Relaxed structures: Sr2RuNbO6

In Sr2RuNbO6, every Ru atom was replaced by Al, Ti or Bi. Each began in the structure of Sr2RuNbO6, and the atoms and the lattice relaxed within its symmetry.

Sr2AlNbO6 (P4/mmm), held on the lattice of Sr2RuNbO6, relaxed in PBE (VASP):
{"group": "P4/mmm", "cell": {"a": 4.032, "c": 7.976}, "sites": [["Al", "1a", 0, 0, 0], ["Nb", "1b", 0, 0, 0.5], ["O", "2e", 0, 0.5, 0.5], ["O", "2f", 0, 0.5, 0], ["O", "2g", 0, 0, 0.2515], ["Sr", "2h", 0.5, 0.5, 0.2165]]}
